Relaxed structures: Mo3Si

In Mo3Si, one Mo atom in 24 was replaced by Ta or W. All runs used one cell of 32 atoms, in which the atoms and the lattice relaxed.

Ta substituting for Mo in Mo3Si (Pm-3n), 1 in 24, relaxed in r2SCAN:
{"group": "I-4m2", "cell": {"a": 9.781, "c": 9.792}, "sites": [["Mo", "2a", 0, 0, 0], ["Mo", "2b", 0, 0, 0.5], ["Mo", "2c", 0, 0.5, 0.25], ["Mo", "4e", 0, 0, 0.2503], ["Mo", "4f", 0, 0.5, 0.0025], ["Mo", "16j", 0.1251, 0.2501, 0.1254], ["Mo", "16j", 0.1251, 0.2498, 0.6249], ["Si", "8i", 0, 0.2493, 0.8759], ["Si", "8i", 0, 0.2497, 0.3752], ["Ta", "2d", 0, 0.5, 0.75]]}

Ta substituting for Mo in Mo3Si (Pm-3n), 1 in 24, relaxed in PBEsol:
{"group": "I-4m2", "cell": {"a": 9.735, "c": 9.746}, "sites": [["Mo", "2a", 0, 0, 0], ["Mo", "2b", 0, 0, 0.5], ["Mo", "2c", 0, 0.5, 0.25], ["Mo", "4e", 0, 0, 0.2503], ["Mo", "4f", 0, 0.5, 0.0024], ["Mo", "16j", 0.1251, 0.2501, 0.1253], ["Mo", "16j", 0.1251, 0.2497, 0.6249], ["Si", "8i", 0, 0.2492, 0.8759], ["Si", "8i", 0, 0.2498, 0.3751], ["Ta", "2d", 0, 0.5, 0.75]]}

W substituting for Mo in Mo3Si (Pm-3n), 1 in 24, relaxed in r2SCAN:
{"group": "I-4m2", "cell": {"a": 9.767, "c": 9.782}, "sites": [["Mo", "2a", 0, 0, 0], ["Mo", "2b", 0, 0, 0.5], ["Mo", "2c", 0, 0.5, 0.25], ["Mo", "4e", 0, 0, 0.25], ["Mo", "4f", 0, 0.5, 0.0013], ["Mo", "16j", 0.125, 0.25, 0.1251], ["Mo", "16j", 0.125, 0.2503, 0.6252], ["Si", "8i", 0, 0.2498, 0.3752], ["Si", "8i", 0, 0.2503, 0.8752], ["W", "2d", 0, 0.5, 0.75]]}

W substituting for Mo in Mo3Si (Pm-3n), 1 in 24, relaxed in PBEsol:
{"group": "I-4m2", "cell": {"a": 9.721, "c": 9.736}, "sites": [["Mo", "2a", 0, 0, 0], ["Mo", "2b", 0, 0, 0.5], ["Mo", "2c", 0, 0.5, 0.25], ["Mo", "4e", 0, 0, 0.25], ["Mo", "4f", 0, 0.5, 0.0014], ["Mo", "16j", 0.125, 0.25, 0.1251], ["Mo", "16j", 0.125, 0.2503, 0.6252], ["Si", "8i", 0, 0.2498, 0.3751], ["Si", "8i", 0, 0.2501, 0.8753], ["W", "2d", 0, 0.5, 0.75]]}
